Relaxed structures: Zr5Te4

The amount of Ta in Zr5Te4 was varied, by putting it in place of one Zr atom (12-fold site) in cells of 45, 27 and 18 atoms. In each cell the atoms and the lattice relaxed.

Ta substituting for Zr (12-fold site) in Zr5Te4 (I4/m), 4% Ta, relaxed in r2SCAN:
{"group": "I4/m", "cell": {"a": 10.825, "c": 19.417}, "sites": [["Ta", "2a", 0, 0, 0], ["Te", "8h", 0.0523, 0.2803, 0], ["Te", "16i", 0.0536, 0.2795, 0.1998], ["Te", "16i", 0.0543, 0.2803, 0.4001], ["Zr", "4e", 0, 0, 0.2005], ["Zr", "4e", 0, 0, 0.4001], ["Zr", "8h", 0.1309, 0.8082, 0.5], ["Zr", "16i", 0.128, 0.8126, 0.0982], ["Zr", "16i", 0.1303, 0.8089, 0.2999]]}

Ta substituting for Zr (12-fold site) in Zr5Te4 (I4/m), 4% Ta, relaxed in PBEsol:
{"group": "I4/m", "cell": {"a": 10.688, "c": 19.043}, "sites": [["Ta", "2a", 0, 0, 0], ["Te", "8h", 0.0508, 0.2831, 0], ["Te", "16i", 0.0517, 0.2827, 0.1999], ["Te", "16i", 0.0525, 0.2833, 0.4001], ["Zr", "4e", 0, 0, 0.2003], ["Zr", "4e", 0, 0, 0.4001], ["Zr", "8h", 0.132, 0.8085, 0.5], ["Zr", "16i", 0.1296, 0.8123, 0.0985], ["Zr", "16i", 0.1316, 0.8091, 0.2999]]}

Ta substituting for Zr (12-fold site) in Zr5Te4 (I4/m), 4% Ta, relaxed in HSE06:
{"group": "I4/m", "cell": {"a": 10.762, "c": 19.238}, "sites": [["Ta", "2a", 0, 0, 0], ["Te", "8h", 0.0511, 0.2805, 0], ["Te", "16i", 0.0522, 0.2799, 0.1999], ["Te", "16i", 0.0528, 0.2808, 0.4001], ["Zr", "4e", 0, 0, 0.2005], ["Zr", "4e", 0, 0, 0.4001], ["Zr", "8h", 0.1324, 0.8077, 0.5], ["Zr", "16i", 0.1297, 0.8117, 0.0983], ["Zr", "16i", 0.1319, 0.8083, 0.2999]]}

Ta substituting for Zr (12-fold site) in Zr5Te4 (I4/m), 6.67% Ta, relaxed in r2SCAN:
{"group": "I4/m", "cell": {"a": 10.801, "c": 11.654}, "sites": [["Ta", "2a", 0, 0, 0], ["Te", "8h", 0.0529, 0.2809, 0], ["Te", "16i", 0.0541, 0.28, 0.3328], ["Zr", "4e", 0, 0, 0.3335], ["Zr", "8h", 0.1311, 0.8089, 0.5], ["Zr", "16i", 0.1279, 0.812, 0.1633]]}

Ta substituting for Zr (12-fold site) in Zr5Te4 (I4/m), 6.67% Ta, relaxed in PBEsol:
{"group": "I4/m", "cell": {"a": 10.667, "c": 11.422}, "sites": [["Ta", "2a", 0, 0, 0], ["Te", "8h", 0.0512, 0.2834, 0], ["Te", "16i", 0.0521, 0.2833, 0.333], ["Zr", "4e", 0, 0, 0.3334], ["Zr", "8h", 0.1323, 0.809, 0.5], ["Zr", "16i", 0.1297, 0.8117, 0.1641]]}

Ta substituting for Zr (12-fold site) in Zr5Te4 (I4/m), 6.67% Ta, relaxed in HSE06:
{"group": "I4/m", "cell": {"a": 10.741, "c": 11.536}, "sites": [["Ta", "2a", 0, 0, 0], ["Te", "8h", 0.0518, 0.2812, 0], ["Te", "16i", 0.0528, 0.2805, 0.3328], ["Zr", "4e", 0, 0, 0.3335], ["Zr", "8h", 0.1326, 0.8082, 0.5], ["Zr", "16i", 0.1296, 0.811, 0.1635]]}

Ta substituting for Zr (12-fold site) in Zr5Te4 (I4/m), 10% Ta, relaxed in r2SCAN:
18
Lattice="-0.0016 0.0031 -7.7678 5.3881 5.3891 -1.943 5.3855 -5.385 -1.9386" pbc="T T T"
Zr 8.745 1.387 -9.738
Te 5.965 2.363 -9.706
Zr 6.752 -3.355 -7.798
Te 7.757 -0.585 -7.764
Te 3.028 0.582 -7.767
Zr 4.002 3.362 -7.801
Zr 2.023 -1.365 -5.86
Te 4.795 -2.368 -5.818
Zr 8.749 1.373 -5.789
Te 5.976 2.375 -5.832
Te 7.744 -0.575 -3.882
Zr -0.001 0.002 -3.884
Te 3.015 0.592 -3.885
Zr 4.02 3.362 -3.851
Zr 6.77 -3.355 -3.848
Te 4.807 -2.356 -1.943
Zr 2.027 -1.38 -1.911
Ta 0 0 0

Ta substituting for Zr (12-fold site) in Zr5Te4 (I4/m), 10% Ta, relaxed in PBEsol:
18
Lattice="-0.0019 0.0023 -7.6192 5.3198 5.3198 -1.9051 5.3173 -5.3161 -1.9018" pbc="T T T"
Zr 8.633 1.387 -9.545
Te 5.869 2.301 -9.521
Zr 6.689 -3.31 -7.642
Te 7.622 -0.553 -7.616
Te 3.018 0.554 -7.619
Zr 3.933 3.318 -7.645
Te 4.76 -2.301 -5.707
Zr 1.999 -1.371 -5.742
Zr 8.636 1.377 -5.684
Te 5.875 2.307 -5.719
Zr 6.702 -3.312 -3.781
Te 7.617 -0.548 -3.807
Zr -0.001 0.001 -3.81
Te 3.013 0.559 -3.81
Zr 3.947 3.316 -3.784
Te 4.766 -2.295 -1.905
Zr 2.002 -1.381 -1.881
Ta 0 0 0

Ta substituting for Zr (12-fold site) in Zr5Te4 (I4/m), 10% Ta, relaxed in HSE06:
18
Lattice="-0.0018 0.0033 -7.6964 5.3566 5.3568 -1.9251 5.3526 -5.3511 -1.9205" pbc="T T T"
Zr 8.685 1.399 -9.645
Te 5.914 2.346 -9.618
Zr 6.731 -3.323 -7.721
Te 7.703 -0.562 -7.694
Te 3.011 0.564 -7.696
Zr 3.96 3.334 -7.726
Te 4.783 -2.344 -5.764
Zr 2.018 -1.377 -5.803
Te 5.924 2.353 -5.778
Zr 8.69 1.386 -5.739
Zr 6.747 -3.325 -3.816
Te 7.696 -0.555 -3.846
Zr -0.001 0.002 -3.848
Te 3.004 0.571 -3.848
Zr 3.976 3.332 -3.821
Te 4.794 -2.337 -1.924
Zr 2.022 -1.39 -1.897
Ta 0 0 0
